Computed properties of Ru2SiGe (P3m1)

Ru2SiGe was built from RuSi (Pm-3m) by making a 3 + 3 superlattice of Si and Ge (111) planes, then rearranging the Ge and Si atoms into a pattern of space group P3m1.

How was it computed?
VASP relaxed the cell in r2SCAN, with PBE PAW potentials (Si, Ge_d, Ru_pv), a 500 eV cutoff, Gaussian smearing of 0.1 eV. A copy was also relaxed with PBEsol (GPAW) and the machine-learned potential PET-OMAD-S.

Computing times, on virtual CPUs of a shared Intel Xeon server
Method | k-points | One run
r2SCAN (VASP) | 8×8×3 | not given
r2SCAN (GPAW) | 8×8×3 | 12 min on 8 CPUs
PBEsol (GPAW) | 8×8×3 | 3.6 min on 2 CPUs
r2SCAN+rVV10 (VASP) | 8×8×3 | not given
PET-OMAD-S | n/a | under 1 s on 1 CPU
One run is the wall time to compute the 12-atom cell from scratch, at fixed geometry with those k-points, plus any analysis of its bands, orbitals and charges, which differs between methods.

The density of states is a broadened average over interpolated bands, and can be 20% or more from the value at the Fermi level itself.

Where are the atoms?
The crystal is trigonal (P3m1). Its primitive cell in POSCAR format:
Ru2SiGe
1.0
2.0905 -3.622 0.0008
-2.0915 -3.6215 -0.0008
0.004 0 -10.323
Ge Si Ru
3 3 6
Direct
0.6667 0.6667 0.9192
0.6667 0.6667 0.4238
0 0 0.252
0 0 0.7519
0.3333 0.3333 0.086
0.3333 0.3333 0.5915
0 0 0.0022
0 0 0.5115
0.3333 0.3333 0.3382
0.3333 0.3333 0.8335
0.6667 0.6667 0.1668
0.6667 0.6667 0.6717

What does the calculation predict?
Method | Formation energy (eV/atom) | Volume per atom (Å³) | Bulk modulus (GPa) | Density of states within 0.4 eV of E_F (states/eV per atom)
r2SCAN | −0.411 | 13.03 | n/a | 0.20
PBEsol | −0.482 | 12.95 | n/a | 0.22
PET-OMAD-S | −0.506 | 12.89 | 235 | n/a

It has no band gap in r2SCAN. With 11×11×4 k-points in place of 8×8×3, r2SCAN gives a density of states within 0.4 eV of E_F of 0.18 states/eV per atom.

What is known of its stability?
At 0 K, PET-OMAD-S finds no imaginary vibration in a supercell of 48 atoms. In r2SCAN another ordering, of space group P-3m1, lies 8 meV/atom lower.